Relaxed structures: LaNbO4

Biaxial strain was applied to LaNbO4 in the (001) plane. Positive strain is tensile. The atoms and the rest of the lattice relaxed, so that the only stress is the imposed one.

LaNbO4 (C2/c), -2.4% biaxial strain in the (001) plane, relaxed in r2SCAN:
{"group": "C2/c", "cell": {"a": 7.236, "b": 11.29, "c": 5.186, "beta": 129.39}, "sites": [["La", "4e", 0, 0.1305, 0.75], ["Nb", "4e", 0, 0.4, 0.25], ["O", "8f", 0.1491, 0.2939, 0.1623], ["O", "8f", 0.2319, 0.4674, 0.6896]]}

LaNbO4 (C2/c), -2.4% biaxial strain in the (001) plane, relaxed in PBEsol:
{"group": "C2/c", "cell": {"a": 7.071, "b": 11.15, "c": 5.124, "beta": 128.19}, "sites": [["La", "4e", 0, 0.1316, 0.25], ["Nb", "4e", 0, 0.404, 0.75], ["O", "8f", 0.1486, 0.2929, 0.661], ["O", "8f", 0.23, 0.468, 0.1975]]}

LaNbO4 (C2/c), -1.2% biaxial strain in the (001) plane, relaxed in r2SCAN:
{"group": "C2/c", "cell": {"a": 7.324, "b": 11.429, "c": 5.209, "beta": 130.45}, "sites": [["La", "4e", 0, 0.1298, 0.25], ["Nb", "4e", 0, 0.3971, 0.75], ["O", "8f", 0.1492, 0.2948, 0.6615], ["O", "8f", 0.2351, 0.4673, 0.1854]]}

LaNbO4 (C2/c), -1.2% biaxial strain in the (001) plane, relaxed in PBEsol:
{"group": "C2/c", "cell": {"a": 7.157, "b": 11.287, "c": 5.136, "beta": 129.18}, "sites": [["La", "4e", 0, 0.1312, 0.25], ["Nb", "4e", 0, 0.4022, 0.75], ["O", "8f", 0.1487, 0.2943, 0.6609], ["O", "8f", 0.2323, 0.4683, 0.1958]]}

LaNbO4 (C2/c), +1.2% biaxial strain in the (001) plane, relaxed in r2SCAN:
{"group": "C2/c", "cell": {"a": 7.498, "b": 11.707, "c": 5.301, "beta": 133.05}, "sites": [["La", "4e", 0, 0.1271, 0.25], ["Nb", "4e", 0, 0.3857, 0.75], ["O", "8f", 0.152, 0.2934, 0.6596], ["O", "8f", 0.2429, 0.464, 0.1676]]}

LaNbO4 (C2/c), +1.2% biaxial strain in the (001) plane, relaxed in PBEsol:
{"group": "C2/c", "cell": {"a": 7.328, "b": 11.561, "c": 5.183, "beta": 131.27}, "sites": [["La", "4e", 0, 0.1296, 0.75], ["Nb", "4e", 0, 0.3964, 0.25], ["O", "8f", 0.1492, 0.296, 0.1597], ["O", "8f", 0.2386, 0.468, 0.6876]]}

LaNbO4 (C2/c), +2.4% biaxial strain in the (001) plane, relaxed in r2SCAN:
{"group": "C2/c", "cell": {"a": 7.585, "b": 11.845, "c": 5.364, "beta": 134.6}, "sites": [["La", "4e", 0, 0.1254, 0.75], ["Nb", "4e", 0, 0.3772, 0.25], ["O", "8f", 0.157, 0.2912, 0.1618], ["O", "8f", 0.2454, 0.4604, 0.6568]]}

LaNbO4 (C2/c), +2.4% biaxial strain in the (001) plane, relaxed in PBEsol:
{"group": "C2/c", "cell": {"a": 7.412, "b": 11.698, "c": 5.225, "beta": 132.48}, "sites": [["La", "4e", 0, 0.1281, 0.75], ["Nb", "4e", 0, 0.3906, 0.25], ["O", "8f", 0.1506, 0.2953, 0.1587], ["O", "8f", 0.2427, 0.4662, 0.6783]]}

LaNbO4 (C2/c), +2.4% biaxial strain in the (001) plane, other dimensions held, relaxed in r2SCAN:
{"group": "C2/c", "cell": {"a": 7.591, "b": 11.845, "c": 5.307, "beta": 132.4}, "sites": [["La", "4e", 0, 0.1271, 0.25], ["Nb", "4e", 0, 0.3856, 0.75], ["O", "8f", 0.1481, 0.295, 0.6531], ["O", "8f", 0.243, 0.4623, 0.1627]]}

LaNbO4 (C2/c), +2.4% biaxial strain in the (001) plane, other dimensions held, relaxed in PBEsol:
{"group": "C2/c", "cell": {"a": 7.419, "b": 11.698, "c": 5.211, "beta": 130.93}, "sites": [["La", "4e", 0, 0.129, 0.75], ["Nb", "4e", 0, 0.3948, 0.25], ["O", "8f", 0.1474, 0.2973, 0.1553], ["O", "8f", 0.2397, 0.466, 0.6802]]}
